Relaxed structures: Zn

The amount of Cd in Zn was varied, by putting it in place of one Zn atom in cells of 36, 24 and 16 atoms. In each cell the atoms and the lattice relaxed.

Cd substituting for Zn in Zn (P63/mmc), 2.78% Cd, relaxed in PBE (Quantum ESPRESSO):
{"group": "P-6m2", "cell": {"a": 7.917, "c": 10.22}, "sites": [["Cd", "1a", 0, 0, 0], ["Zn", "1b", 0, 0, 0.5], ["Zn", "1c", "1/3", "2/3", 0], ["Zn", "1d", "1/3", "2/3", 0.5], ["Zn", "1e", "2/3", "1/3", 0], ["Zn", "1f", "2/3", "1/3", 0.5], ["Zn", "6l", 0.0001, 0.3394, 0], ["Zn", "6m", 0.3344, 0.0002, 0.5], ["Zn", "6n", 0.1112, 0.5556, 0.2502], ["Zn", "6n", 0.1118, 0.2236, 0.2579], ["Zn", "6n", 0.4445, 0.2223, 0.2504]]}

Cd substituting for Zn in Zn (P63/mmc), 4.17% Cd, relaxed in PBE (Quantum ESPRESSO):
{"group": "R32", "cell": {"a": 9.224, "c": 15.073}, "sites": [["Cd", "3b", 0, 0, 0.5], ["Zn", "6c", 0, 0, 0.1637], ["Zn", "9d", 0, 0.1665, 0], ["Zn", "9d", 0, 0.6657, 0], ["Zn", "9e", 0, 0.5004, 0.5], ["Zn", "18f", 0.0001, 0.1679, 0.6717], ["Zn", "18f", 0.0071, 0.5034, 0.8309]]}

Cd substituting for Zn in Zn (P63/mmc), 6.25% Cd, relaxed in PBE (Quantum ESPRESSO):
{"group": "Fmm2", "cell": {"a": 10.153, "b": 10.693, "c": 9.242}, "sites": [["Cd", "4a", 0, 0, 0.2916], ["Zn", "4a", 0, 0, 0.7917], ["Zn", "8b", 0.25, 0.25, 0.4577], ["Zn", "8c", 0, 0.127, 0.5464], ["Zn", "8c", 0, 0.1277, 0.0367], ["Zn", "8c", 0, 0.2462, 0.7916], ["Zn", "8d", 0.2426, 0, 0.9602], ["Zn", "16e", 0.2431, 0.1258, 0.7079]]}
